Relaxed structures: K2CdSiSe4

Films of K2CdSiSe4 with (100) faces were cut to different thicknesses. Each has the bulk's composition, and bare surfaces. Indices refer to the conventional cell of the ordered crystal (I-4). The in-plane lattice was held at the bulk's, and all atoms relaxed.

The (100) surface of K2CdSiSe4 (I-4), 3.8 Å film, relaxed in PBE:
8
Lattice="7.5404 0 0 0 8.7731 0 0 0 16.1698" pbc="T T F"
Se 1.06 5.288 6.514
Se 6.036 8.062 7.006
K 0 2.406 8.085
K 3.77 4.644 8.085
Si 0 6.482 8.085
Cd 3.77 8.02 8.085
Se 1.505 8.062 9.163
Se 6.48 5.288 9.655

The (100) surface of K2CdSiSe4 (I-4), 7.5 Å film, relaxed in PBE:
16
Lattice="7.5404 0 0 0 8.7731 0 0 0 19.94" pbc="T T F"
Se 6.293 7.911 6.846
Se 0.766 4.827 6.971
K 0.476 1.773 7.985
K 3.903 4.738 8.015
Si 0.145 6.583 8.16
Cd 4.433 8.35 8.639
Se 1.878 7.797 9.248
Se 5.022 1.886 9.884
Se 6.289 6.273 10.056
Se 1.892 3.41 10.692
Cd 6.878 3.964 11.301
Si 3.625 2.197 11.78
K 7.408 0.352 11.925
K 3.294 6.16 11.955
Se 3.005 0.44 12.969
Se 5.017 3.525 13.094

The (100) surface of K2CdSiSe4 (I-4), 11.3 Å film, relaxed in PBE:
24
Lattice="7.5404 0 0 0 8.7731 0 0 0 23.7102" pbc="T T F"
Se 0.834 4.852 6.733
Se 6.201 7.845 6.856
K 3.955 4.877 7.631
Si 0.13 6.475 8.068
K 0.255 1.984 8.283
Cd 4.337 8.319 8.6
Se 1.795 7.816 9.116
Se 6.327 5.791 9.855
Se 5.167 1.25 10.436
Se 2.293 3.622 10.556
Si 3.77 2.419 11.855
Cd 0 4.376 11.855
K 3.77 6.478 11.855
K 0 8.277 11.855
Se 5.247 3.622 13.154
Se 2.373 1.25 13.274
Se 1.213 5.791 13.855
Se 5.746 7.816 14.594
Cd 3.204 8.319 15.11
K 7.286 1.984 15.427
Si 7.411 6.475 15.642
K 3.586 4.877 16.079
Se 1.339 7.845 16.854
Se 6.707 4.852 16.977
